Monoclinic Y3Ru2Zn4 from first principles

This crystal was derived from La3Ru2Zn4 (C2/m) by replacing La by Y.

Structure relaxed by r2SCAN in a DFT program. Relaxed separately: the hybrid HSE06, PBEsol and the machine-learned potential PET-OMat-S.

Computing times, on virtual CPUs of a shared AMD EPYC server
Method | k-points | One run
r2SCAN | 9×9×4 | 1.8 min on 1 CPU
PBEsol | 9×9×4 | 64 s on 1 CPU
r2SCAN+SOC | 9×9×4 | 2.5 min on 2 CPUs
HSE06 | 9×9×4 | 80 s on 8 CPUs
PET-OMat-S | n/a | 1.1 s on 1 CPU
One run is the wall time to compute the 9-atom cell from scratch, at fixed geometry with those k-points, plus any analysis of its bands, orbitals and charges, which differs between methods.

A machine-learned potential finds that this structure, once disturbed, distorts and gains at least 19 meV per atom. HSE06 tends to make a metal's bands too wide and its moments too large, so a GGA is often nearer to measurement. The density of states is a broadened average over interpolated bands, and can be 20% or more from the value at the Fermi level itself.

data_Y3Ru2Zn4
_symmetry_space_group_name_H-M 'C2/m'
_symmetry_Int_Tables_number 12
_cell_length_a 10.852
_cell_length_b 4.134
_cell_length_c 8.607
_cell_angle_alpha 90
_cell_angle_beta 115.12
_cell_angle_gamma 90
loop_
_atom_site_label
_atom_site_fract_x
_atom_site_fract_y
_atom_site_fract_z
Zn1 0.0171 0 0.359
Zn2 0.7249 0 0.0665
Ru1 0.5951 0 0.2545
Y1 0 0 0
Y2 0.3092 0 0.3687

Formation energy (eV/atom): r2SCAN gives −0.348, HSE06 gives −0.358, PBEsol gives −0.300, PET-OMat-S gives −0.329
Volume per atom (Å³): r2SCAN gives 19.42, HSE06 gives 19.64, PBEsol gives 18.63, PET-OMat-S gives 19.76
Bulk modulus (GPa): r2SCAN gives 75, PBEsol gives 85, PET-OMat-S gives 73
Density of states at E_F (states/eV per atom): r2SCAN gives 0.57, HSE06 gives 0.45, PBEsol gives 0.55
Shear modulus (GPa): r2SCAN gives 26, PET-OMat-S gives 27
Debye temperature from elasticity (K): r2SCAN gives 242, PET-OMat-S gives 248

It has no band gap in r2SCAN. It has none in HSE06 either.

At 0 K, PBEsol finds no imaginary vibration at the zone centre, though PET-OMat-S finds it unstable, with imaginary vibration in a supercell of 72 atoms (down to 39i cm⁻¹).